Relaxed structures: Si2C3

In Si2C3, every Si atom was replaced by Ge or Sn. Each began in the structure of Si2C3, and the atoms and the lattice relaxed within its symmetry.

Ge2C3 (Imm2), unstable to distortion according to a learned potential, relaxed in r2SCAN+rVV10 (VASP):
{"group": "Imm2", "cell": {"a": 2.75, "b": 2.833, "c": 28.508}, "sites": [["C", "2a", 0, 0, 0.0424], ["C", "2a", 0, 0, 0.1913], ["C", "2a", 0, 0, 0.6312], ["C", "2a", 0, 0, 0.7516], ["C", "2b", 0, 0.5, 0.2223], ["C", "2b", 0, 0.5, 0.6605], ["Ge", "2a", 0, 0, 0.3781], ["Ge", "2b", 0, 0.5, 0.0841], ["Ge", "2b", 0, 0.5, 0.4908], ["Ge", "2b", 0, 0.5, 0.7978]]}

Ge2C3 (Imm2), unstable to distortion according to a learned potential, relaxed in rev-vdW-DF2 (VASP):
{"group": "Imm2", "cell": {"a": 2.756, "b": 2.846, "c": 28.563}, "sites": [["C", "2a", 0, 0, 0.2223], ["C", "2a", 0, 0, 0.6606], ["C", "2b", 0, 0.5, 0.0421], ["C", "2b", 0, 0.5, 0.1913], ["C", "2b", 0, 0.5, 0.6315], ["C", "2b", 0, 0.5, 0.7514], ["Ge", "2a", 0, 0, 0.084], ["Ge", "2a", 0, 0, 0.4896], ["Ge", "2a", 0, 0, 0.798], ["Ge", "2b", 0, 0.5, 0.3794]]}

Sn2C3 (Imm2), unstable to distortion according to a learned potential, relaxed in rev-vdW-DF2 (VASP):
{"group": "Imm2", "cell": {"a": 2.955, "b": 2.96, "c": 31.225}, "sites": [["C", "2a", 0, 0, 0.2175], ["C", "2a", 0, 0, 0.6614], ["C", "2b", 0, 0.5, 0.0394], ["C", "2b", 0, 0.5, 0.1893], ["C", "2b", 0, 0.5, 0.6356], ["C", "2b", 0, 0.5, 0.7428], ["Sn", "2a", 0, 0, 0.0858], ["Sn", "2a", 0, 0, 0.4889], ["Sn", "2a", 0, 0, 0.7967], ["Sn", "2b", 0, 0.5, 0.3926]]}

Ge2C3 (Imm2), held on the lattice of Si2C3, relaxed in r2SCAN+rVV10 (VASP):
{"group": "Imm2", "cell": {"a": 2.739, "b": 2.741, "c": 27.639}, "sites": [["C", "2a", 0, 0, 0.2791], ["C", "2a", 0, 0, 0.843], ["C", "2b", 0, 0.5, 0.2498], ["C", "2b", 0, 0.5, 0.373], ["C", "2b", 0, 0.5, 0.8112], ["C", "2b", 0, 0.5, 0.965], ["Ge", "2a", 0, 0, 0.013], ["Ge", "2a", 0, 0, 0.4207], ["Ge", "2a", 0, 0, 0.6958], ["Ge", "2b", 0, 0.5, 0.5993]]}

Ge2C3 (Imm2), held on the lattice of Si2C3, relaxed in rev-vdW-DF2 (VASP):
{"group": "Imm2", "cell": {"a": 2.745, "b": 2.75, "c": 27.539}, "sites": [["C", "2a", 0, 0, 0.2788], ["C", "2a", 0, 0, 0.8425], ["C", "2b", 0, 0.5, 0.2495], ["C", "2b", 0, 0.5, 0.3724], ["C", "2b", 0, 0.5, 0.8108], ["C", "2b", 0, 0.5, 0.9652], ["Ge", "2a", 0, 0, 0.0138], ["Ge", "2a", 0, 0, 0.4204], ["Ge", "2a", 0, 0, 0.6952], ["Ge", "2b", 0, 0.5, 0.6014]]}
